Relaxed structures: PbSe

In PbSe, one Se atom in 16 was replaced by S, As or I. All runs used one cell of 32 atoms, in which the atoms and the lattice relaxed.

PbSe (Fm-3m), relaxed in optB88-vdW (CP2K):
{"group": "Fm-3m", "cell": {"a": 6.289}, "sites": [["Pb", "4a", 0, 0, 0], ["Se", "4b", 0, 0, 0.5]]}

S substituting for Se in PbSe (Fm-3m), 1 in 16, relaxed in r2SCAN (our DFT code):
{"group": "Im-3m", "cell": {"a": 12.339}, "sites": [["Pb", "8c", 0.25, 0.25, 0.25], ["Pb", "12d", 0, 0.25, 0.5], ["Pb", "12e", 0, 0, 0.2462], ["S", "2a", 0, 0, 0], ["Se", "6b", 0, 0, 0.5], ["Se", "24h", 0, 0.2498, 0.2498]]}

S substituting for Se in PbSe (Fm-3m), 1 in 16, relaxed in r2SCAN+rVV10 (VASP):
{"group": "Im-3m", "cell": {"a": 12.25}, "sites": [["Pb", "8c", 0.25, 0.25, 0.25], ["Pb", "12d", 0, 0.25, 0.5], ["Pb", "12e", 0, 0, 0.2461], ["S", "2a", 0, 0, 0], ["Se", "6b", 0, 0, 0.5], ["Se", "24h", 0, 0.2498, 0.2498]]}

S substituting for Se in PbSe (Fm-3m), 1 in 16, relaxed in optB88-vdW (CP2K):
{"group": "Im-3m", "cell": {"a": 12.554}, "sites": [["Pb", "8c", 0.25, 0.25, 0.25], ["Pb", "12d", 0, 0.25, 0.5], ["Pb", "12e", 0, 0, 0.2463], ["S", "2a", 0, 0, 0], ["Se", "6b", 0, 0, 0.5], ["Se", "24h", 0, 0.2498, 0.2498]]}

As substituting for Se in PbSe (Fm-3m), 1 in 16, relaxed in r2SCAN (our DFT code):
{"group": "Im-3m", "cell": {"a": 12.312}, "sites": [["As", "2a", 0, 0, 0], ["Pb", "8c", 0.25, 0.25, 0.25], ["Pb", "12d", 0, 0.25, 0.5], ["Pb", "12e", 0, 0, 0.243], ["Se", "6b", 0, 0, 0.5], ["Se", "24h", 0, 0.2503, 0.2503]]}

As substituting for Se in PbSe (Fm-3m), 1 in 16, relaxed in PBEsol (Quantum ESPRESSO):
{"group": "Im-3m", "cell": {"a": 12.155}, "sites": [["As", "2a", 0, 0, 0], ["Pb", "8c", 0.25, 0.25, 0.25], ["Pb", "12d", 0, 0.25, 0.5], ["Pb", "12e", 0, 0, 0.2438], ["Se", "6b", 0, 0, 0.5], ["Se", "24h", 0, 0.2503, 0.2503]]}

As substituting for Se in PbSe (Fm-3m), 1 in 16, relaxed in r2SCAN+rVV10 (VASP):
{"group": "Im-3m", "cell": {"a": 12.224}, "sites": [["As", "2a", 0, 0, 0], ["Pb", "8c", 0.25, 0.25, 0.25], ["Pb", "12d", 0, 0.25, 0.5], ["Pb", "12e", 0, 0, 0.2436], ["Se", "6b", 0, 0, 0.5], ["Se", "24h", 0, 0.2503, 0.2503]]}

As substituting for Se in PbSe (Fm-3m), 1 in 16, relaxed in optB88-vdW (CP2K):
{"group": "Im-3m", "cell": {"a": 12.534}, "sites": [["As", "2a", 0, 0, 0], ["Pb", "8c", 0.25, 0.25, 0.25], ["Pb", "12d", 0, 0.25, 0.5], ["Pb", "12e", 0, 0, 0.2437], ["Se", "6b", 0, 0, 0.5], ["Se", "24h", 0, 0.2503, 0.2503]]}

I substituting for Se in PbSe (Fm-3m), 1 in 16, relaxed in r2SCAN (our DFT code):
{"group": "Im-3m", "cell": {"a": 12.439}, "sites": [["I", "2a", 0, 0, 0], ["Pb", "8c", 0.25, 0.25, 0.25], ["Pb", "12d", 0, 0.25, 0.5], ["Pb", "12e", 0, 0, 0.2649], ["Se", "6b", 0, 0, 0.5], ["Se", "24h", 0, 0.25, 0.25]]}

I substituting for Se in PbSe (Fm-3m), 1 in 16, relaxed in PBEsol (Quantum ESPRESSO):
{"group": "Im-3m", "cell": {"a": 12.273}, "sites": [["I", "2a", 0, 0, 0], ["Pb", "8c", 0.25, 0.25, 0.25], ["Pb", "12d", 0, 0.25, 0.5], ["Pb", "12e", 0, 0, 0.2641], ["Se", "6b", 0, 0, 0.5], ["Se", "24h", 0, 0.2498, 0.2498]]}

I substituting for Se in PbSe (Fm-3m), 1 in 16, relaxed in r2SCAN+rVV10 (VASP):
{"group": "Im-3m", "cell": {"a": 12.345}, "sites": [["I", "2a", 0, 0, 0], ["Pb", "8c", 0.25, 0.25, 0.25], ["Pb", "12d", 0, 0.25, 0.5], ["Pb", "12e", 0, 0, 0.2643], ["Se", "6b", 0, 0, 0.5], ["Se", "24h", 0, 0.2499, 0.2499]]}

I substituting for Se in PbSe (Fm-3m), 1 in 16, relaxed in optB88-vdW (CP2K):
{"group": "Im-3m", "cell": {"a": 12.654}, "sites": [["I", "2a", 0, 0, 0], ["Pb", "8c", 0.25, 0.25, 0.25], ["Pb", "12d", 0, 0.25, 0.5], ["Pb", "12e", 0, 0, 0.2645], ["Se", "6b", 0, 0, 0.5], ["Se", "24h", 0, 0.2499, 0.2499]]}
